Relaxed structures: Al2O3

The outermost plane of Al on both faces of a (100) film of Al2O3 was replaced by Ga or In. The film has 20 atoms in its cell. They relaxed, at the in-plane lattice that an earlier step gave it.

A (100) film of Al2O3, about 12 Å thick, relaxed in PBE (VASP):
20
Lattice="2.95 0 0 0 5.6887 0 0 0 22.8049" pbc="T T F"
O 1.475 1.632 6.588
O 1.475 4.099 6.566
Al 0 2.87 6.832
Al 1.475 0.016 7.396
O 0 0 8.409
O 0 2.893 8.667
Al 1.475 2.858 9.637
Al 0 0.081 10.31
O 1.475 1.269 10.408
O 1.475 4.431 10.515
O 0 5.609 12.29
O 0 3.081 12.397
Al 1.475 4.27 12.495
Al 0 1.493 13.168
O 1.475 1.458 14.138
O 1.475 4.351 14.396
Al 0 4.335 15.408
Al 1.475 1.481 15.973
O 0 0.252 16.239
O 0 2.719 16.217

A (100) film of Al2O3, about 12 Å thick, with Ga for the outermost Al, relaxed in PBE (VASP):
20
Lattice="2.95 0 0 0 5.6887 0 0 0 22.7467" pbc="T T F"
O 1.475 4.16 6.441
O 1.475 1.575 6.464
Ga 0 2.87 6.709
Al 1.475 0.017 7.357
O 0 0.001 8.367
O 0 2.895 8.65
Al 1.475 2.857 9.612
Al 0 0.078 10.279
O 1.475 1.265 10.379
O 1.475 4.433 10.485
O 0 5.606 12.261
O 0 3.086 12.368
Al 1.475 4.273 12.467
Al 0 1.494 13.135
O 1.475 1.456 14.097
O 1.475 4.349 14.38
Al 0 4.334 15.39
Ga 1.475 1.481 16.038
O 0 0.191 16.306
O 0 2.776 16.283

A (100) film of Al2O3, about 12 Å thick, with In for the outermost Al, relaxed in PBE (VASP):
20
Lattice="2.95 0 0 0 5.6887 0 0 0 22.7467" pbc="T T F"
O 1.475 4.314 6.236
O 1.475 1.415 6.258
In 0 2.866 6.502
Al 1.475 0.013 7.328
O 0 0 8.344
O 0 2.893 8.663
Al 1.475 2.854 9.622
Al 0 0.072 10.276
O 1.475 1.256 10.378
O 1.475 4.437 10.483
O 0 5.602 12.263
O 0 3.095 12.369
Al 1.475 4.279 12.471
Al 0 1.497 13.125
O 1.475 1.458 14.083
O 1.475 4.351 14.402
Al 0 4.338 15.419
In 1.475 1.485 16.245
O 0 0.037 16.511
O 0 2.936 16.489
